Relaxed structures: InTaO4

Biaxial strain was applied to InTaO4 in the (100) plane. Positive strain is tensile. Indices refer to the conventional cell of the ordered crystal (Cmmm). On the tetragonal axes of the simpler crystal in which In and Ta aren't told apart, (100) is of the type {110}. The atoms and the rest of the lattice relaxed, so that the only stress is the imposed one.

InTaO4 (Cmmm), relaxed in PBE (VASP):
{"group": "Cmmm", "cell": {"a": 6.833, "b": 7.097, "c": 3.166}, "sites": [["In", "2c", 0, 0.5, 0.5], ["O", "4g", 0.2107, 0.5, 0], ["O", "4j", 0, 0.1799, 0.5], ["Ta", "2a", 0, 0, 0]]}

InTaO4 (Cmmm), -2% biaxial strain in the (100) plane, relaxed in PBE (VASP):
{"group": "Cmmm", "cell": {"a": 6.887, "b": 6.955, "c": 3.102}, "sites": [["In", "2c", 0, 0.5, 0.5], ["O", "4g", 0.2133, 0.5, 0], ["O", "4j", 0, 0.1837, 0.5], ["Ta", "2a", 0, 0, 0]]}

InTaO4 (Cmmm), -1% biaxial strain in the (100) plane, relaxed in PBE (VASP):
{"group": "Cmmm", "cell": {"a": 6.859, "b": 7.026, "c": 3.134}, "sites": [["In", "2c", 0, 0.5, 0.5], ["O", "4g", 0.212, 0.5, 0], ["O", "4j", 0, 0.1818, 0.5], ["Ta", "2a", 0, 0, 0]]}

InTaO4 (Cmmm), +1% biaxial strain in the (100) plane, relaxed in PBE (VASP):
{"group": "Cmmm", "cell": {"a": 6.807, "b": 7.168, "c": 3.197}, "sites": [["In", "2c", 0, 0.5, 0.5], ["O", "4g", 0.2095, 0.5, 0], ["O", "4j", 0, 0.1779, 0.5], ["Ta", "2a", 0, 0, 0]]}

InTaO4 (Cmmm), +2% biaxial strain in the (100) plane, relaxed in PBE (VASP):
{"group": "Cmmm", "cell": {"a": 6.782, "b": 7.239, "c": 3.229}, "sites": [["In", "2c", 0, 0.5, 0.5], ["O", "4g", 0.2084, 0.5, 0], ["O", "4j", 0, 0.1759, 0.5], ["Ta", "2a", 0, 0, 0]]}

InTaO4 (Cmmm), +2% biaxial strain in the (100) plane, other dimensions held, relaxed in PBE (VASP):
{"group": "Cmmm", "cell": {"a": 6.833, "b": 7.239, "c": 3.229}, "sites": [["In", "2c", 0, 0.5, 0.5], ["O", "4g", 0.2092, 0.5, 0], ["O", "4j", 0, 0.1759, 0.5], ["Ta", "2a", 0, 0, 0]]}
